Relaxed structures: TaPd3

In TaPd3, one Pd atom in 27 (site 1 of 2) was replaced by Sc or Re. All runs used one cell of 36 atoms, in which the atoms and the lattice relaxed.

Sc substituting for Pd (site 1 of 2) in TaPd3 (I4/mmm), 1 in 27, relaxed in r2SCAN:
{"group": "I4/mmm", "cell": {"a": 11.763, "c": 7.99}, "sites": [["Pd", "4d", 0, 0.5, 0.25], ["Pd", "8h", 0.1643, 0.1643, 0], ["Pd", "8j", 0, 0.3324, 0.5], ["Pd", "16k", 0.166, 0.334, 0.25], ["Pd", "16n", 0, 0.1658, 0.2532], ["Sc", "2b", 0, 0, 0.5], ["Ta", "2a", 0, 0, 0], ["Ta", "8h", 0.176, 0.176, 0.5], ["Ta", "8i", 0, 0.3364, 0]]}

Sc substituting for Pd (site 1 of 2) in TaPd3 (I4/mmm), 1 in 27, relaxed in PBEsol:
{"group": "I4/mmm", "cell": {"a": 11.695, "c": 7.942}, "sites": [["Pd", "4d", 0, 0.5, 0.25], ["Pd", "8h", 0.1647, 0.1647, 0], ["Pd", "8j", 0, 0.3323, 0.5], ["Pd", "16k", 0.166, 0.334, 0.25], ["Pd", "16n", 0, 0.1659, 0.2525], ["Sc", "2b", 0, 0, 0.5], ["Ta", "2a", 0, 0, 0], ["Ta", "8h", 0.1751, 0.1751, 0.5], ["Ta", "8i", 0, 0.336, 0]]}

Sc substituting for Pd (site 1 of 2) in TaPd3 (I4/mmm), 1 in 27, relaxed in r2SCAN+SOC:
{"group": "I4/mmm", "cell": {"a": 11.767, "c": 7.983}, "sites": [["Pd", "4d", 0, 0.5, 0.25], ["Pd", "8h", 0.1643, 0.1643, 0], ["Pd", "8j", 0, 0.3324, 0.5], ["Pd", "16k", 0.166, 0.334, 0.25], ["Pd", "16n", 0, 0.1658, 0.2532], ["Sc", "2b", 0, 0, 0.5], ["Ta", "2a", 0, 0, 0], ["Ta", "8h", 0.1759, 0.1759, 0.5], ["Ta", "8i", 0, 0.3364, 0]]}

Sc substituting for Pd (site 1 of 2) in TaPd3 (I4/mmm), 1 in 27, relaxed in HSE06:
{"group": "I4/mmm", "cell": {"a": 11.759, "c": 7.966}, "sites": [["Pd", "4d", 0, 0.5, 0.25], ["Pd", "8h", 0.1638, 0.1638, 0], ["Pd", "8j", 0, 0.3327, 0.5], ["Pd", "16k", 0.1661, 0.3339, 0.25], ["Pd", "16n", 0, 0.1655, 0.2551], ["Sc", "2b", 0, 0, 0.5], ["Ta", "2a", 0, 0, 0], ["Ta", "8h", 0.1776, 0.1776, 0.5], ["Ta", "8i", 0, 0.337, 0]]}

Re substituting for Pd (site 1 of 2) in TaPd3 (I4/mmm), 1 in 27, relaxed in r2SCAN:
{"group": "I4/mmm", "cell": {"a": 11.677, "c": 8.033}, "sites": [["Pd", "4d", 0, 0.5, 0.25], ["Pd", "8h", 0.1673, 0.1673, 0], ["Pd", "8j", 0, 0.3336, 0.5], ["Pd", "16k", 0.1664, 0.3336, 0.25], ["Pd", "16n", 0, 0.1662, 0.2455], ["Re", "2b", 0, 0, 0.5], ["Ta", "2a", 0, 0, 0], ["Ta", "8h", 0.1611, 0.1611, 0.5], ["Ta", "8i", 0, 0.3351, 0]]}

Re substituting for Pd (site 1 of 2) in TaPd3 (I4/mmm), 1 in 27, relaxed in PBEsol:
{"group": "I4/mmm", "cell": {"a": 11.62, "c": 7.976}, "sites": [["Pd", "4d", 0, 0.5, 0.25], ["Pd", "8h", 0.167, 0.167, 0], ["Pd", "8j", 0, 0.3335, 0.5], ["Pd", "16k", 0.1664, 0.3336, 0.25], ["Pd", "16n", 0, 0.1659, 0.2463], ["Re", "2b", 0, 0, 0.5], ["Ta", "2a", 0, 0, 0], ["Ta", "8h", 0.1621, 0.1621, 0.5], ["Ta", "8i", 0, 0.335, 0]]}

Re substituting for Pd (site 1 of 2) in TaPd3 (I4/mmm), 1 in 27, relaxed in r2SCAN+SOC:
{"group": "I4/mmm", "cell": {"a": 11.679, "c": 8.028}, "sites": [["Pd", "4d", 0, 0.5, 0.25], ["Pd", "8h", 0.1672, 0.1672, 0], ["Pd", "8j", 0, 0.3335, 0.5], ["Pd", "16k", 0.1664, 0.3336, 0.25], ["Pd", "16n", 0, 0.1661, 0.2457], ["Re", "2b", 0, 0, 0.5], ["Ta", "2a", 0, 0, 0], ["Ta", "8h", 0.1615, 0.1615, 0.5], ["Ta", "8i", 0, 0.3351, 0]]}

Re substituting for Pd (site 1 of 2) in TaPd3 (I4/mmm), 1 in 27, relaxed in HSE06:
{"group": "I4/mmm", "cell": {"a": 11.653, "c": 8.025}, "sites": [["Pd", "4d", 0, 0.5, 0.25], ["Pd", "8h", 0.1672, 0.1672, 0], ["Pd", "8j", 0, 0.3336, 0.5], ["Pd", "16k", 0.1663, 0.3337, 0.25], ["Pd", "16n", 0, 0.1663, 0.2451], ["Re", "2b", 0, 0, 0.5], ["Ta", "2a", 0, 0, 0], ["Ta", "8h", 0.1606, 0.1606, 0.5], ["Ta", "8i", 0, 0.3351, 0]]}
